Relaxed structures: Cs4RhCuC4

Biaxial strain was applied to Cs4RhCuC4 in the (11-20) plane. Positive strain is tensile. Indices refer to the conventional cell of the ordered crystal (P-3m1). The atoms and the rest of the lattice relaxed, so that the only stress is the imposed one.

Cs4RhCuC4 (P-3m1), relaxed in PBEsol (VASP):
{"group": "P-3m1", "cell": {"a": 5.634, "c": 10.132}, "sites": [["C", "2c", 0, 0, 0.1935], ["C", "2c", 0, 0, 0.32], ["Cs", "2d", "1/3", "2/3", 0.1179], ["Cs", "2d", "1/3", "2/3", 0.6716], ["Cu", "1b", 0, 0, 0.5], ["Rh", "1a", 0, 0, 0]]}

Cs4RhCuC4 (P-3m1), +1.5% biaxial strain in the (11-20) plane, relaxed in PBEsol (VASP):
{"group": "C2/m", "cell": {"a": 9.905, "b": 5.573, "c": 10.284, "beta": 90.0}, "sites": [["C", "4i", 0.0001, 0, 0.194], ["C", "4i", 0.0008, 0, 0.6808], ["Cs", "4i", 0.166, 0.5, 0.8842], ["Cs", "4i", 0.1674, 0.5, 0.3264], ["Cu", "2c", 0, 0, 0.5], ["Rh", "2a", 0, 0, 0]]}

Cs4RhCuC4 (P-3m1), +3% biaxial strain in the (11-20) plane, relaxed in PBEsol (VASP):
{"group": "C2/m", "cell": {"a": 10.051, "b": 5.513, "c": 10.436, "beta": 90.0}, "sites": [["C", "4i", 0.0003, 0, 0.1946], ["C", "4i", 0.0013, 0, 0.6815], ["Cs", "4i", 0.165, 0.5, 0.8863], ["Cs", "4i", 0.1684, 0.5, 0.3245], ["Cu", "2c", 0, 0, 0.5], ["Rh", "2a", 0, 0, 0]]}

Cs4RhCuC4 (P-3m1), +4.5% biaxial strain in the (11-20) plane, relaxed in PBEsol (VASP):
{"group": "C2/m", "cell": {"a": 10.198, "b": 5.454, "c": 10.588, "beta": 90.0}, "sites": [["C", "4i", 0.0004, 0, 0.1953], ["C", "4i", 0.0016, 0, 0.6823], ["Cs", "4i", 0.1637, 0.5, 0.8885], ["Cs", "4i", 0.1693, 0.5, 0.3225], ["Cu", "2c", 0, 0, 0.5], ["Rh", "2a", 0, 0, 0]]}

Cs4RhCuC4 (P-3m1), +4.5% biaxial strain in the (11-20) plane, other dimensions held, relaxed in PBEsol (VASP):
{"group": "C2/m", "cell": {"a": 10.198, "b": 5.634, "c": 10.588, "beta": 90.0}, "sites": [["C", "4i", 0.0002, 0, 0.1951], ["C", "4i", 0.0009, 0, 0.6824], ["Cs", "4i", 0.1642, 0.5, 0.888], ["Cs", "4i", 0.1676, 0.5, 0.3207], ["Cu", "2c", 0, 0, 0.5], ["Rh", "2a", 0, 0, 0]]}
